Crystal record: Cd3In2O6 (R3m)

This crystal was derived from Cd3Ga2O6 (R3m; itself made from Zn3In2O6 by substitution) by replacing Ga by In.

Structure relaxed by PBEsol in the program Quantum ESPRESSO. Also run on that structure: mBJ (VASP) and PBE (VASP). Relaxed separately: the machine-learned potential SevenNet-0.

Computing times, on virtual CPUs of a shared server
Method | k-points | One run
PBEsol (Quantum ESPRESSO) | 10×10×10 | 4.4 min on 16 CPUs
PBE (VASP) | 10×10×10 | not given
mBJ (VASP) | 10×10×10 | not given
SevenNet-0 | n/a | under 1 s on 1 CPU
One run is the wall time to compute the 11-atom cell from scratch, at fixed geometry with those k-points, plus any analysis of its bands, orbitals and charges, which differs between methods.

Band gap (eV): PBEsol gives 0.00, mBJ gives 1.79, PBE gives 0.10
Formation energy (eV/atom): PBEsol gives −1.274, SevenNet-0 gives −1.268
Volume per atom (Å³): PBEsol gives 14.85, SevenNet-0 gives 15.60
Bulk modulus (GPa): SevenNet-0 gives 110
Harmonic-mean electron mass (m_e): mBJ gives 0.284
Harmonic-mean hole mass (m_e): mBJ gives 1.34

It has no band gap in PBEsol. Local-orbital LDA in the program SIESTA disagrees on the formation energy, giving −1.604 eV/atom.

At 0 K, SevenNet-0 finds no imaginary vibration in a supercell of 44 atoms.

data_Cd3In2O6
_symmetry_space_group_name_H-M 'R3m'
_symmetry_Int_Tables_number 160
_cell_length_a 3.546
_cell_length_b 3.546
_cell_length_c 45.021
_cell_angle_alpha 90
_cell_angle_beta 90
_cell_angle_gamma 120
loop_
_atom_site_label
_atom_site_fract_x
_atom_site_fract_y
_atom_site_fract_z
O1 0 0 0.0882
O2 0 0 0.915
O3 0 0 0.8025
O4 0 0 0.1834
O5 0 0 0.6898
O6 0 0 0.3136
In1 0 0 0.0018
In2 0 0 0.1358
Cd1 0 0 0.7383
Cd2 0 0 0.2651
Cd3 0 0 0.8665

Cd has 4 O at 2.18 to 2.19 Å.